Relaxed structures: TaNbCN

One point defect at a time was put into TaNbCN: C-on-N antisite; C interstitial. The perfect cell has 28 atoms. Its lattice was held, and the atoms relaxed.

A neutral C-on-N antisite in TaNbCN (R3m), 28-atom cell, relaxed in PBEsol (VASP):
{"group": "R3", "cell": {"a": 8.273, "c": 15.359}, "sites": [["C", "3a", 0, 0, 0.2151], ["C", "3a", 0, 0, 0.7135], ["C", "9b", 0.0473, 0.8089, 0.3802], ["C", "9b", 0.1419, 0.4286, 0.7126], ["N", "9b", 0.0454, 0.8097, 0.8831], ["N", "9b", 0.1433, 0.4309, 0.2164], ["Nb", "3a", 0, 0, 0.4573], ["Nb", "9b", 0.047, 0.8128, 0.1269], ["Nb", "9b", 0.1418, 0.4285, 0.4575], ["Ta", "3a", 0, 0, 0.9704], ["Ta", "9b", 0.0467, 0.809, 0.6369], ["Ta", "9b", 0.1465, 0.432, 0.9676]]}

A neutral C interstitial in TaNbCN (R3m), 28-atom cell, relaxed in PBEsol (VASP):
29
Lattice="1.5634 -4.5131 5.1197 3.1267 3.6105 5.1197 -4.6901 0.9026 5.1197" pbc="T T T"
Ta -0.076 -0.057 3.933
C 0.007 -1.85 5.143
C -1.595 0.921 5.062
C 1.49 0.871 5.074
C 3.092 3.567 5.125
Nb -0.023 -3.692 6.32
Nb -1.548 -1.058 6.327
Nb 1.572 -0.883 6.307
Nb -0.032 1.802 6.3
Nb 3.002 1.766 6.349
Nb -3.254 1.908 6.303
N -2.214 0.54 7.297
N -1.558 -2.754 7.73
N 1.509 -2.718 7.728
C -3.332 -0.114 7.728
N 3.094 -0.051 7.724
N 0.119 -0.036 7.747
N -1.564 2.851 7.744
N 1.484 2.676 7.75
Ta -3.198 -1.859 9.025
Ta -0.022 -1.775 9.02
Ta 3.097 -1.84 9.039
Ta 1.563 0.856 9.046
Ta -1.536 0.93 9.127
Ta -0.02 3.624 9.089
C -1.591 -0.89 10.204
C 1.538 -0.938 10.228
C -0.023 1.814 10.258
Nb 0.019 0.001 11.454
